Relaxed structures: Ti2Co4IrPt

In Ti2Co4IrPt, every Pt atom was replaced by Al, Ni or Ag. Each began in the structure of Ti2Co4IrPt, and the atoms and the lattice relaxed within its symmetry.

Ti2Co4IrPt (P4/mmm), relaxed in r2SCAN (VASP):
{"group": "P4/mmm", "cell": {"a": 3.683, "c": 7.3}, "sites": [["Co", "4i", 0, 0.5, 0.2493], ["Ir", "1c", 0.5, 0.5, 0], ["Pt", "1d", 0.5, 0.5, 0.5], ["Ti", "1a", 0, 0, 0], ["Ti", "1b", 0, 0, 0.5]]}

Ti2Co4IrPt (P4/mmm), relaxed in PBEsol (GPAW):
{"group": "P4/mmm", "cell": {"a": 3.676, "c": 7.229}, "sites": [["Co", "4i", 0, 0.5, 0.2482], ["Ir", "1c", 0.5, 0.5, 0], ["Pt", "1d", 0.5, 0.5, 0.5], ["Ti", "1a", 0, 0, 0], ["Ti", "1b", 0, 0, 0.5]]}

Ti2Co4AlIr (P4/mmm), relaxed in PBEsol (GPAW):
{"group": "P4/mmm", "cell": {"a": 3.771, "c": 6.754}, "sites": [["Al", "1d", 0.5, 0.5, 0.5], ["Co", "4i", 0, 0.5, 0.2627], ["Ir", "1c", 0.5, 0.5, 0], ["Ti", "1a", 0, 0, 0], ["Ti", "1b", 0, 0, 0.5]]}

Ti2Co4AgIr (P4/mmm), relaxed in PBEsol (GPAW):
{"group": "P4/mmm", "cell": {"a": 3.737, "c": 7.08}, "sites": [["Ag", "1d", 0.5, 0.5, 0.5], ["Co", "4i", 0, 0.5, 0.2457], ["Ir", "1c", 0.5, 0.5, 0], ["Ti", "1a", 0, 0, 0], ["Ti", "1b", 0, 0, 0.5]]}

Ti2Co4NiIr (P4/mmm), held on the lattice of Ti2Co4IrPt, spin-polarized, relaxed in r2SCAN (VASP) (doubtful):
{"group": "P4/mmm", "cell": {"a": 3.682, "c": 7.3}, "sites": [["Co", "4i", 0, 0.5, 0.2589], ["Ir", "1c", 0.5, 0.5, 0], ["Ni", "1d", 0.5, 0.5, 0.5], ["Ti", "1a", 0, 0, 0], ["Ti", "1b", 0, 0, 0.5]]}

Ti2Co4NiIr (P4/mmm), held on the lattice of Ti2Co4IrPt, spin-polarized, relaxed in PBEsol (GPAW):
{"group": "P4/mmm", "cell": {"a": 3.676, "c": 7.229}, "sites": [["Co", "4i", 0, 0.5, 0.2563], ["Ir", "1c", 0.5, 0.5, 0], ["Ni", "1d", 0.5, 0.5, 0.5], ["Ti", "1a", 0, 0, 0], ["Ti", "1b", 0, 0, 0.5]]}
